Relaxed structures: MnCo2Al

In MnCo2Al, one Co atom in 16 was replaced by Be, Sc or Zr. All runs used one cell of 32 atoms, in which the atoms and the lattice relaxed.

Be substituting for Co in MnCo2Al (Fm-3m), 1 in 16, spin-polarized, relaxed in r2SCAN:
{"group": "F-43m", "cell": {"a": 11.352}, "sites": [["Al", "16e", 0.1246, 0.1246, 0.3754], ["Al", "16e", 0.1272, 0.1272, 0.8728], ["Be", "4a", 0, 0, 0], ["Co", "4b", 0, 0, 0.5], ["Co", "4c", 0.25, 0.25, 0.25], ["Co", "4d", 0.25, 0.25, 0.75], ["Co", "24f", 0, 0, 0.2479], ["Co", "24g", 0.0002, 0.25, 0.75], ["Mn", "16e", 0.1249, 0.1249, 0.6249], ["Mn", "16e", 0.1264, 0.1264, 0.1264]]}

Be substituting for Co in MnCo2Al (Fm-3m), 1 in 16, spin-polarized, relaxed in PBEsol:
{"group": "F-43m", "cell": {"a": 11.235}, "sites": [["Al", "16e", 0.125, 0.125, 0.875], ["Al", "16e", 0.1252, 0.1252, 0.3748], ["Be", "4a", 0, 0, 0], ["Co", "4b", 0, 0, 0.5], ["Co", "4c", 0.25, 0.25, 0.25], ["Co", "4d", 0.25, 0.25, 0.75], ["Co", "24f", 0, 0, 0.2491], ["Co", "24g", 0.0001, 0.25, 0.25], ["Mn", "16e", 0.1231, 0.1231, 0.1231], ["Mn", "16e", 0.1249, 0.1249, 0.6249]]}

Sc substituting for Co in MnCo2Al (Fm-3m), 1 in 16, spin-polarized, relaxed in r2SCAN:
{"group": "F-43m", "cell": {"a": 11.469}, "sites": [["Al", "16e", 0.1241, 0.1241, 0.3759], ["Al", "16e", 0.1329, 0.1329, 0.8671], ["Co", "4b", 0, 0, 0.5], ["Co", "4c", 0.25, 0.25, 0.25], ["Co", "4d", 0.25, 0.25, 0.75], ["Co", "24f", 0, 0, 0.2485], ["Co", "24g", 0.0004, 0.25, 0.25], ["Mn", "16e", 0.1239, 0.1239, 0.6239], ["Mn", "16e", 0.13, 0.13, 0.13], ["Sc", "4a", 0, 0, 0]]}

Sc substituting for Co in MnCo2Al (Fm-3m), 1 in 16, spin-polarized, relaxed in PBEsol:
{"group": "F-43m", "cell": {"a": 11.367}, "sites": [["Al", "16e", 0.124, 0.124, 0.376], ["Al", "16e", 0.1322, 0.1322, 0.8678], ["Co", "4b", 0, 0, 0.5], ["Co", "4c", 0.25, 0.25, 0.25], ["Co", "4d", 0.25, 0.25, 0.75], ["Co", "24f", 0, 0, 0.2487], ["Co", "24g", 0.0006, 0.25, 0.25], ["Mn", "16e", 0.124, 0.124, 0.624], ["Mn", "16e", 0.129, 0.129, 0.129], ["Sc", "4a", 0, 0, 0]]}

Zr substituting for Co in MnCo2Al (Fm-3m), 1 in 16, spin-polarized, relaxed in r2SCAN:
{"group": "F-43m", "cell": {"a": 11.53}, "sites": [["Al", "16e", 0.1235, 0.1235, 0.3765], ["Al", "16e", 0.1351, 0.1351, 0.8649], ["Co", "4b", 0, 0, 0.5], ["Co", "4c", 0.25, 0.25, 0.25], ["Co", "4d", 0.25, 0.25, 0.75], ["Co", "24f", 0, 0, 0.2461], ["Co", "24g", 0.0006, 0.25, 0.25], ["Mn", "16e", 0.1236, 0.1236, 0.6236], ["Mn", "16e", 0.1325, 0.1325, 0.1325], ["Zr", "4a", 0, 0, 0]]}

Zr substituting for Co in MnCo2Al (Fm-3m), 1 in 16, spin-polarized, relaxed in PBEsol:
{"group": "F-43m", "cell": {"a": 11.402}, "sites": [["Al", "16e", 0.1236, 0.1236, 0.3764], ["Al", "16e", 0.1337, 0.1337, 0.8663], ["Co", "4b", 0, 0, 0.5], ["Co", "4c", 0.25, 0.25, 0.25], ["Co", "4d", 0.25, 0.25, 0.75], ["Co", "24f", 0, 0, 0.2483], ["Co", "24g", 0.001, 0.25, 0.25], ["Mn", "16e", 0.1237, 0.1237, 0.6237], ["Mn", "16e", 0.1303, 0.1303, 0.1303], ["Zr", "4a", 0, 0, 0]]}
